Relaxed structures: PbO2

In PbO2, every Pb atom was replaced by Si, Sn or Te. Each began in the structure of PbO2, and the atoms and the lattice relaxed within its symmetry.

PbO2 (P42/mnm), relaxed in PBE (VASP):
{"group": "P4_2/mnm", "cell": {"a": 5.084, "c": 3.444}, "sites": [["O", "4f", 0.192, 0.808, 0.5], ["Pb", "2a", 0, 0, 0]]}

PbO2 (P42/mnm), relaxed in PBEsol+D3(BJ) (GPAW):
{"group": "P4_2/mnm", "cell": {"a": 4.946, "c": 3.394}, "sites": [["O", "4f", 0.1927, 0.8073, 0.5], ["Pb", "2a", 0, 0, 0]]}

PbO2 (P42/mnm), relaxed in r2SCAN+D3(BJ) (VASP):
{"group": "P4_2/mnm", "cell": {"a": 4.973, "c": 3.412}, "sites": [["O", "4f", 0.1929, 0.8071, 0.5], ["Pb", "2a", 0, 0, 0]]}

TeO2 (P42/mnm), unstable to distortion according to a learned potential, relaxed in PBE (VASP):
{"group": "P4_2/mnm", "cell": {"a": 5.096, "c": 3.421}, "sites": [["O", "4f", 0.1977, 0.8023, 0.5], ["Te", "2a", 0, 0, 0]]}

TeO2 (P42/mnm), unstable to distortion according to a learned potential, relaxed in PBEsol+D3(BJ) (GPAW):
{"group": "P4_2/mnm", "cell": {"a": 5.006, "c": 3.363}, "sites": [["O", "4f", 0.1983, 0.8017, 0.5], ["Te", "2a", 0, 0, 0]]}

TeO2 (P42/mnm), unstable to distortion according to a learned potential, relaxed in r2SCAN+D3(BJ) (VASP):
{"group": "P4_2/mnm", "cell": {"a": 5.025, "c": 3.399}, "sites": [["O", "4f", 0.1979, 0.8021, 0.5], ["Te", "2a", 0, 0, 0]]}

SnO2 (P42/mnm), held on the lattice of PbO2, relaxed in PBE (VASP):
{"group": "P4_2/mnm", "cell": {"a": 5.084, "c": 3.443}, "sites": [["O", "4f", 0.1886, 0.8114, 0.5], ["Sn", "2a", 0, 0, 0]]}
